Relaxed structures: Cs3CeBr6

In Cs3CeBr6 at 1.5 GPa, every Ce atom was replaced by Sm, Ho or Lu. Each began in the structure of Cs3CeBr6, and the atoms and the lattice relaxed at 1.5 GPa within its symmetry.

Cs3CeBr6 (Fm-3m), at 1.5 GPa, spin-polarized, relaxed in PBEsol (VASP):
{"group": "Fm-3m", "cell": {"a": 12.031}, "sites": [["Br", "24e", 0, 0, 0.234], ["Ce", "4a", 0, 0, 0], ["Cs", "4b", 0, 0, 0.5], ["Cs", "8c", 0.25, 0.25, 0.25]]}

Cs3CeBr6 (Fm-3m), at 1.5 GPa, spin-polarized, relaxed in PBE (CP2K):
{"group": "Fm-3m", "cell": {"a": 12.301}, "sites": [["Br", "24e", 0, 0, 0.2329], ["Ce", "4a", 0, 0, 0], ["Cs", "4b", 0, 0, 0.5], ["Cs", "8c", 0.25, 0.25, 0.25]]}

Cs3HoBr6 (Fm-3m), at 1.5 GPa, spin-polarized, relaxed in PBEsol (VASP):
{"group": "Fm-3m", "cell": {"a": 11.8}, "sites": [["Br", "24e", 0, 0, 0.2293], ["Cs", "4b", 0, 0, 0.5], ["Cs", "8c", 0.25, 0.25, 0.25], ["Ho", "4a", 0, 0, 0]]}

Cs3LuBr6 (Fm-3m), at 1.5 GPa, relaxed in PBEsol (VASP):
{"group": "Fm-3m", "cell": {"a": 11.737}, "sites": [["Br", "24e", 0, 0, 0.2277], ["Cs", "4b", 0, 0, 0.5], ["Cs", "8c", 0.25, 0.25, 0.25], ["Lu", "4a", 0, 0, 0]]}

Cs3LuBr6 (Fm-3m), at 1.5 GPa, relaxed in PBE (CP2K):
{"group": "Fm-3m", "cell": {"a": 11.997}, "sites": [["Br", "24e", 0, 0, 0.2261], ["Cs", "4b", 0, 0, 0.5], ["Cs", "8c", 0.25, 0.25, 0.25], ["Lu", "4a", 0, 0, 0]]}
